MoSn2S6 (P-31m)

MoSn2S6 was modelled from HfSn2S6 (P-31m; itself made from SnS2 by substitution) by replacing Hf by Mo.

How was it computed?
VASP relaxed the cell in r2SCAN+rVV10, with PBE PAW potentials (S, Mo_sv, Sn_d), a 450 eV cutoff, Gaussian smearing of 0.1 eV.

Computing times, on virtual CPUs of a shared Intel Xeon server
Method | k-points | One run
r2SCAN+rVV10 (VASP) | 6×6×6 | not given
r2SCAN (VASP) | 6×6×6 | not given
HLE17 (VASP) | 6×6×6 | not given
HSEsol (VASP) | 3×3×3 | not given
HSE06 (VASP) | 6×6×6 | not given
PBEsol+DMFT (w2dynamics) | 6×6×6 | 10 min on 8 CPUs
One run is the wall time to compute the 9-atom cell from scratch, at fixed geometry with those k-points, plus any analysis of its bands, orbitals and charges, which differs between methods. HSE06 (VASP) takes its exact exchange from every second k-point along each axis. DMFT's k-points and times are for primitive cells, which can have fewer atoms, and one run covers its bands and all the iterations of its loop.

The formation energy's elemental references include the S8 molecule.

What does the calculation predict?
Property | r2SCAN+rVV10
Formation energy (eV/atom) | −0.572
Volume per atom (Å³) | 21.87

It has no band gap in r2SCAN+rVV10. It has none in HSE06 either. Dynamical mean-field theory (PBEsol+DMFT in w2dynamics; U = 3.2 eV and J = 0.53 eV on Mo d; a static U of 3 eV on S p) describes the paramagnet at 600 K. Such results depend on U and J, and some true Mott insulators stay metals. The paramagnet is a Fermi liquid. It has a mass enhancement of 1.2 and no large unscreened d moment.

Where are the atoms?
The crystal is trigonal (P-31m). Its primitive cell in JSON:
{"lattice_angstrom": [[6.3393, 0.0, 0.0], [-3.1696, 5.49, 0.0], [0.0, 0.0, 5.6555]], "species": ["S", "S", "S", "S", "S", "S", "Sn", "Sn", "Mo"], "fractional": [[0.0, 0.3121, 0.2469], [0.3121, 0.3121, 0.7531], [0.6879, 0.6879, 0.2469], [0.0, 0.6879, 0.7531], [0.3121, 0.0, 0.2469], [0.6879, 0.0, 0.7531], [0.6667, 0.3333, 0.0], [0.3333, 0.6667, 0.0], [0.0, 0.0, 0.0]]}

Sn has 6 S at 2.59 Å; Mo has 6 S at 2.42 Å.